Crystal record: Cs2SnGeCl6 (Pm)

This crystal was built from RbGeCl3 (P21/m) by replacing 50% of the Ge by Sn in an ordered pattern, then replacing Rb by Cs.

How was it computed?
The geometry is from r2SCAN (VASP, 500 eV cutoff) under symmetry constraints. Single-point runs followed with the hybrid PBE0@PBE (GPAW).

Computing times, on virtual CPUs of a shared Intel Xeon server
Method | k-points | One run
r2SCAN (VASP) | 5×4×3 | not given
r2SCAN (GPAW) | 5×4×3 | 6.2 min on 6 CPUs
MS2 (GPAW) | 5×4×3 | 7.6 min on 6 CPUs
PBE0@PBE (GPAW) | 3×2×2 | 80 s on 4 CPUs
One run is the wall time to compute the 10-atom cell from scratch, at fixed geometry with those k-points, plus any analysis of its bands, orbitals and charges, which differs between methods.

The PBE0@PBE k-mesh misses a band edge, which was reached by a step of 0.19 eV along the r2SCAN bands.

Where are the atoms?
The crystal is monoclinic (Pm). Its primitive cell in JSON:
{"lattice_angstrom": [[6.0852, 0.0, -0.0349], [0.0, 7.2059, 0.0], [-2.3136, 0.0, 8.1001]], "species": ["Cl", "Cl", "Cl", "Cl", "Cl", "Cl", "Sn", "Ge", "Cs", "Cs"], "fractional": [[0.6675, 0.25, 0.1285], [0.3101, 0.75, 0.8706], [0.817, 0.5118, 0.6845], [0.1895, 0.001, 0.3252], [0.817, 0.9882, 0.6845], [0.1895, 0.499, 0.3252], [0.0768, 0.25, 0.1128], [0.93, 0.75, 0.8748], [0.3265, 0.25, 0.7022], [0.6759, 0.75, 0.2916]]}

What does the calculation predict?
Band gap (eV): r2SCAN gives 3.84, PBE0@PBE gives 5.11
Formation energy (eV/atom): r2SCAN gives −1.583
Volume per atom (Å³): r2SCAN gives 35.46
Harmonic-mean electron mass (m_e): r2SCAN gives 1.986

In r2SCAN the gap is indirect; the valence edge is mainly Cl p and Sn s; the conduction edge is mainly Sn p and Cl p. Local-orbital AM05 in the program SIESTA disagrees on the harmonic-mean electron mass, giving 2.961 m_e. LDA in the program VASP disagrees on the volume per atom, giving 30.81 Å³.

What is known of its stability?
At 0 K, the machine-learned potential SevenNet-0 finds almost no stiffness against one strain.